Relaxed structures: TiPtS3Se

One point defect at a time was put into TiPtS3Se: S vacancy (site 2 of 3); Ti vacancy; Pt vacancy. The perfect cell has 36 atoms. Its lattice was held, and the atoms relaxed.

A neutral S vacancy (site 2 of 3) in TiPtS3Se (Cm), 36-atom cell, relaxed in r2SCAN+D3(BJ):
35
Lattice="-6.6233 -5.2444 -0.1086 6.6233 -5.2444 0.1086 0.6646 -5.2444 10.1978" pbc="T T T"
S -2.2 -6.884 1.042
S -2.2 -3.605 1.042
S 4.693 -5.244 1.225
Se 0.788 -8.78 1.528
Se 0.788 -1.709 1.528
Se 0.711 -5.244 1.58
Ti -1.636 -8.52 2.53
Ti 4.988 -7.213 2.639
Ti -1.612 -5.244 2.869
S -3.738 -8.784 3.435
S 2.885 -6.949 3.544
S -3.836 -5.244 3.474
S -0.652 -7.042 4.062
S -0.652 -3.447 4.062
Pt -2.925 -6.987 4.899
Pt 3.789 -5.244 4.893
Pt 3.699 -8.747 5.007
S 1.61 -12.227 6.156
S 1.61 -8.75 6.156
S 1.253 -5.244 6.246
Se -2.176 -8.787 6.423
Se 4.447 -6.946 6.531
Se 4.347 -10.489 6.653
Ti -4.64 -8.861 7.593
Ti 1.983 -6.873 7.702
Ti 2.013 -10.489 7.977
S -0.147 -13.942 8.679
S -0.199 -10.489 8.71
S -0.147 -7.035 8.679
S -3.637 -10.489 9.003
S 2.85 -12.287 9.257
S 2.85 -8.691 9.257
Pt -5.86 -10.489 9.959
Pt 0.626 -12.23 10.19
Pt 0.626 -8.747 10.19

A neutral S vacancy (site 2 of 3) in TiPtS3Se (Cm), 36-atom cell, relaxed in rVV10:
35
Lattice="-6.6376 -5.3302 -0.0508 6.6376 -5.3302 0.0508 0.575 -5.3302 10.3177" pbc="T T T"
S -2.241 -6.988 1.061
S -2.241 -3.673 1.061
S 4.683 -5.33 1.212
Se 0.803 -8.919 1.564
Se 0.72 -5.33 1.612
Se 0.803 -1.741 1.564
Ti -1.666 -8.639 2.557
Ti 4.971 -7.352 2.608
Ti -1.651 -5.33 2.93
S -3.781 -8.936 3.487
S 2.857 -7.055 3.538
S -3.903 -5.33 3.53
S -0.663 -7.153 4.113
S -0.663 -3.507 4.113
Pt -2.854 -10.66 4.87
Pt 3.666 -8.89 5.041
Pt -2.972 -7.1 4.99
S 1.544 -12.433 6.224
S 1.544 -8.888 6.224
S 1.191 -5.33 6.314
Se -2.213 -8.933 6.553
Se 4.425 -7.057 6.604
Se 4.318 -10.66 6.732
Ti -4.743 -9.009 7.743
Ti 1.894 -6.982 7.794
Ti 1.943 -10.66 8.078
S -0.262 -14.174 8.756
S -0.301 -10.66 8.772
S -0.262 -7.147 8.756
S -3.707 -10.66 9.149
S 2.8 -12.485 9.351
S 2.8 -8.835 9.351
Pt -5.965 -10.66 10.133
Pt 0.535 -12.429 10.299
Pt 0.535 -8.892 10.299

A neutral Ti vacancy in TiPtS3Se (Cm), 36-atom cell, relaxed in r2SCAN+D3(BJ):
35
Lattice="-6.6233 -5.2444 -0.1086 6.6233 -5.2444 0.1086 0.6646 -5.2444 10.1978" pbc="T T T"
S -2.047 -6.979 0.904
S 4.576 -5.258 1.013
S -2.009 -3.496 1.012
Se 0.741 -5.309 1.397
Se 0.741 -1.684 1.397
Se -1.295 -8.741 2.234
Ti -1.546 -5.209 2.762
Ti 5.077 -7.028 2.871
S -3.361 -8.741 3.405
S -3.754 -5.243 3.452
S 2.869 -6.994 3.56
S -0.628 -10.546 4.022
S -0.628 -6.936 4.022
S -0.593 -3.496 4.081
Pt -2.837 -10.514 4.928
Pt -2.837 -6.967 4.928
Pt 3.74 -8.741 5.032
S 1.68 -12.25 6.168
S 1.649 -8.741 6.18
S 1.68 -5.232 6.168
Se -2.157 -8.741 6.523
Se 4.411 -10.476 6.652
Se 4.411 -7.005 6.652
Ti -4.558 -8.741 7.79
Ti 2.066 -10.51 7.893
Ti 2.066 -6.971 7.893
S -0.171 -13.985 8.5
S -0.174 -10.456 8.534
S -0.174 -7.025 8.534
S -3.662 -10.455 9.168
S 2.987 -8.741 9.215
S 2.961 -12.271 9.276
Pt 0.671 -12.283 9.932
Pt 0.671 -5.199 9.932
Pt 0.715 -8.741 10.016

A neutral Ti vacancy in TiPtS3Se (Cm), 36-atom cell, relaxed in rVV10:
35
Lattice="-6.6376 -5.3302 -0.0508 6.6376 -5.3302 0.0508 0.575 -5.3302 10.3177" pbc="T T T"
S -2.082 -7.063 0.915
S 4.555 -5.374 0.965
S -2.033 -3.553 1.045
Se 0.762 -5.394 1.436
Se 0.762 -1.713 1.436
Se -1.332 -8.884 2.237
Ti -1.572 -5.29 2.827
Ti 5.065 -7.147 2.878
S -3.443 -8.884 3.472
S 2.823 -7.105 3.544
S -3.814 -5.332 3.493
S -0.635 -10.737 4.088
S -0.635 -7.031 4.088
S -0.594 -3.553 4.14
Pt -2.887 -10.688 5.014
Pt -2.887 -7.079 5.014
Pt 3.705 -8.884 5.054
S 1.616 -12.453 6.238
S 1.584 -8.884 6.235
S 1.616 -5.314 6.238
Se 4.379 -10.646 6.721
Se -2.198 -8.884 6.653
Se 4.379 -7.121 6.721
Ti -4.652 -8.884 7.949
Ti 1.991 -10.683 7.984
Ti 1.991 -7.084 7.984
S -0.27 -14.214 8.589
S -0.279 -10.613 8.586
S -0.279 -7.155 8.586
S -3.727 -10.628 9.321
S 2.935 -8.884 9.303
S 2.911 -12.47 9.372
Pt 0.588 -12.472 10.053
Pt 0.629 -8.884 10.131
Pt 0.588 -5.295 10.053

A neutral Pt vacancy in TiPtS3Se (Cm), 36-atom cell, relaxed in r2SCAN+D3(BJ):
35
Lattice="-6.6233 -5.2444 -0.1086 6.6233 -5.2444 0.1086 0.6646 -5.2444 10.1978" pbc="T T T"
S 5.833 -5.244 0.854
S -2.091 -7.068 1.073
S -2.091 -3.421 1.073
Se 0.592 -8.84 1.455
Se 0.681 -5.244 1.46
Se 0.592 -1.649 1.455
Ti -1.666 -5.244 2.723
Ti -1.575 -8.613 2.902
Ti 5.049 -7.12 3.011
S -3.818 -8.705 3.396
S -3.847 -5.244 3.442
S 2.805 -7.029 3.504
S -0.732 -10.489 4.098
S -0.667 -6.929 4.146
S -0.667 -3.559 4.146
Pt -2.962 -6.982 4.926
Pt 3.662 -8.751 5.035
Pt 3.593 -5.244 5.004
S 1.519 -5.244 6.149
S 1.579 -12.217 6.186
S 1.579 -8.761 6.186
Se -2.326 -8.765 6.52
Se 4.297 -6.968 6.628
Se 4.341 -10.489 6.662
Ti -4.685 -8.769 7.788
Ti 2.001 -10.489 7.928
Ti 1.938 -6.964 7.897
S -0.267 -13.854 8.443
S -0.267 -7.124 8.443
S -0.199 -10.489 8.67
S -3.741 -10.489 9.048
S 2.92 -12.257 9.25
S 2.92 -8.721 9.25
Pt 0.641 -12.285 10.053
Pt 0.641 -8.692 10.053

A neutral Pt vacancy in TiPtS3Se (Cm), 36-atom cell, relaxed in rVV10:
35
Lattice="-6.6376 -5.3302 -0.0508 6.6376 -5.3302 0.0508 0.575 -5.3302 10.3177" pbc="T T T"
S 5.815 -5.33 0.787
S -2.122 -7.172 1.103
S -2.122 -3.488 1.103
Se 0.597 -8.983 1.493
Se 0.701 -5.33 1.492
Se 0.597 -1.678 1.493
Ti -1.701 -5.33 2.779
Ti -1.612 -8.742 2.955
Ti 5.025 -7.249 3.005
S -3.885 -8.84 3.43
S 2.753 -7.151 3.481
S -3.908 -5.33 3.493
S -0.761 -10.66 4.134
S -0.68 -7.042 4.208
S -0.68 -3.618 4.208
Pt -3.013 -7.095 5.016
Pt 3.551 -5.33 5.026
Pt 3.625 -8.895 5.067
S 1.455 -5.33 6.216
S 1.511 -12.413 6.254
S 1.511 -8.908 6.254
Se -2.362 -8.91 6.647
Se 4.32 -10.66 6.738
Se 4.276 -7.08 6.698
Ti -4.765 -8.913 7.937
Ti 1.93 -10.66 8.02
Ti 1.872 -7.078 7.988
S -0.365 -14.107 8.532
S -0.365 -7.214 8.532
S -0.298 -10.66 8.741
S -3.821 -10.66 9.206
S 2.873 -12.459 9.343
S 2.873 -8.862 9.343
Pt 0.553 -12.487 10.166
Pt 0.553 -8.834 10.166
